Pb4Sn2S3Se3 (Cm)

The starting structure is that of PbS (Fm-3m), with 1/2 of the S replaced by Se and 1/3 of the Pb replaced by Sn in one ordered arrangement.

How was it computed?
r2SCAN: meta-GGA DFT (our DFT code), gave the structure
PBEsol: plane-wave DFT (our DFT code), relaxed for itself
PET-OMat-S: machine-learned potential, relaxed for itself

Computing times, on virtual CPUs of a shared AMD EPYC server
Method | k-points | One run
r2SCAN (our DFT code) | 6×4×2 | 2.3 min on 1 CPU
r2SCAN (VASP) | 6×4×2 | not given
PBEsol (our DFT code) | 6×4×2 | 80 s on 1 CPU
HLE17 (VASP) | 6×4×2 | not given
r2SCAN+SOC (our DFT code) | 6×4×2 | 1.8 min on 4 CPUs
HSE06 (VASP) | 3×2×1 | not given
PET-OMat-S | n/a | under 1 s on 1 CPU
One run is the wall time to compute the 12-atom cell from scratch, at fixed geometry with those k-points, plus any analysis of its bands, orbitals and charges, which differs between methods. Semilocal runs correct the energies, forces and stresses of HSE06 (VASP) for a coarse k-mesh, and a single run's time leaves them out.

The formation energy's elemental references include the S8 molecule.

What does the calculation predict?
Property | Method and value
Formation energy (eV/atom) | r2SCAN gives −0.590, PBEsol gives −0.511, PET-OMat-S gives −0.509
Bulk modulus (GPa) | PBEsol gives 49
Shear modulus (GPa) | PBEsol gives 27

What is known of its stability?
The polar vibrations of monochalcogenides of Ge, Sn or Pb are sensitive to the pseudopotential, the basis and, with a narrow gap or none, the k-mesh. Under one functional, two programs can differ on them by tens of cm⁻¹, and even on whether the cell is stable, so a difference between methods needn't come from the functional. At 0 K, PBEsol finds no imaginary vibration at the zone centre, though PET-OMat-S finds it unstable against strain.

Where are the atoms?
The crystal is monoclinic (Cm). Its primitive cell in fractional coordinates:
a, b, c = 4.255, 7.499, 11.322 Å; α, β, γ = 109.03°, 100.83°, 90°
S 0.4193 0.1094 0.8386
S 0.5805 0.9274 0.1611
S 0.2572 0.2816 0.5145
Se 0.088 0.436 0.1759
Se 0.7439 0.7538 0.4878
Se 0.9124 0.5937 0.8247
Sn 0.3278 0.6406 0.6557
Sn 0.1641 0.8155 0.3282
Pb 0.0019 0.9914 0.0038
Pb 0.6695 0.3075 0.339
Pb 0.4979 0.4896 0.9958
Pb 0.8374 0.1535 0.6749